Relaxed structures: Mg3ZnO4

Films of Mg3ZnO4 with (010) faces were cut to different thicknesses. Each has the bulk's composition, and bare surfaces. Indices refer to the conventional cell of the ordered crystal (C2/m). On the cubic axes of the simpler crystal in which Mg and Zn aren't told apart, (010) is of the type {110}. The in-plane lattice was held at the bulk's, and all atoms relaxed.

The (010) surface of Mg3ZnO4 (C2/m), 4.5 Å film, relaxed in PBEsol (VASP):
24
Lattice="5.1738 -0.0003 0 -1.7288 9.7514 0 0 0 15.9922" pbc="T T F"
O 1.624 1.156 6.548
O 0.002 3.662 6.527
O 3.443 6.089 6.527
O 1.821 8.595 6.548
Zn 0 0 6.57
Mg 3.463 2.437 6.583
Mg 1.722 4.876 6.629
Mg -0.018 7.314 6.583
Mg 2.587 0 7.996
O 4.228 1.279 7.996
Mg 0.809 2.408 7.996
O 2.517 3.59 7.996
Zn -0.864 4.876 7.996
O 0.928 6.161 7.996
Mg 2.636 7.343 7.996
O -0.783 8.472 7.996
Zn 0 0 9.422
O 1.624 1.156 9.444
Mg 3.463 2.437 9.409
Mg 1.722 4.876 9.363
Mg -0.018 7.314 9.409
O 1.821 8.595 9.444
O 0.002 3.662 9.465
O 3.443 6.089 9.465

The (010) surface of Mg3ZnO4 (C2/m), 6.0 Å film, relaxed in PBEsol (VASP):
32
Lattice="5.1738 -0.0003 0 -1.7288 9.7514 0 0 0 17.4882" pbc="T T F"
O 0.006 3.617 6.483
O 3.439 6.134 6.483
O 1.672 1.164 6.59
Mg 3.447 2.391 6.623
Mg 1.722 4.876 6.622
Mg -0.002 7.36 6.623
O 1.773 8.587 6.59
Zn 0 0 6.695
Zn -0.864 4.876 7.758
Mg 0.832 2.421 7.904
O 2.552 3.626 7.921
O 0.893 6.125 7.921
Mg 2.612 7.33 7.904
Mg 2.587 0 7.958
O 4.267 1.257 8.021
O -0.822 8.494 8.021
O 0.043 3.618 9.467
Mg 1.722 4.876 9.53
O 3.402 6.133 9.467
O 1.757 1.249 9.567
Mg 3.477 2.454 9.585
Mg -0.032 7.297 9.585
O 1.688 8.502 9.567
Zn 0 0 9.73
Zn -0.864 4.876 10.793
Mg 2.587 0 10.866
Mg 0.862 2.484 10.865
O 2.637 3.711 10.899
O 0.808 6.04 10.899
Mg 2.583 7.267 10.865
O 4.304 1.258 11.005
O -0.859 8.493 11.005

The (010) surface of Mg3ZnO4 (C2/m), 7.5 Å film, relaxed in PBEsol (VASP):
40
Lattice="5.1738 -0.0003 0 -1.7288 9.7514 0 0 0 18.9843" pbc="T T F"
O -0.002 3.644 6.519
O 3.447 6.107 6.519
Zn 0 0 6.615
O 1.651 1.165 6.562
Mg 3.452 2.42 6.607
Mg 1.722 4.876 6.645
Mg -0.007 7.331 6.607
O 1.794 8.586 6.562
Mg 0.823 2.416 7.939
Zn -0.864 4.876 7.885
Mg 2.622 7.335 7.939
Mg 2.587 0 7.956
O 4.255 1.266 8
O 2.531 3.613 7.963
O 0.914 6.138 7.963
O -0.81 8.485 8
Zn 0 0 9.492
O 1.709 1.218 9.492
Mg 3.433 2.473 9.492
O 0.007 3.649 9.492
Mg 1.722 4.876 9.492
O 3.438 6.102 9.492
Mg 0.012 7.279 9.492
O 1.736 8.533 9.492
Mg 2.587 0 11.028
O 4.255 1.266 10.985
Mg 0.823 2.416 11.045
O 2.531 3.613 11.022
O 0.914 6.138 11.022
Mg 2.622 7.335 11.045
O -0.81 8.485 10.985
Zn -0.864 4.876 11.099
Mg 1.722 4.876 12.34
Zn 0 0 12.369
O 1.651 1.165 12.422
Mg 3.452 2.42 12.377
Mg -0.007 7.331 12.377
O 1.794 8.586 12.422
O -0.002 3.644 12.466
O 3.447 6.107 12.466
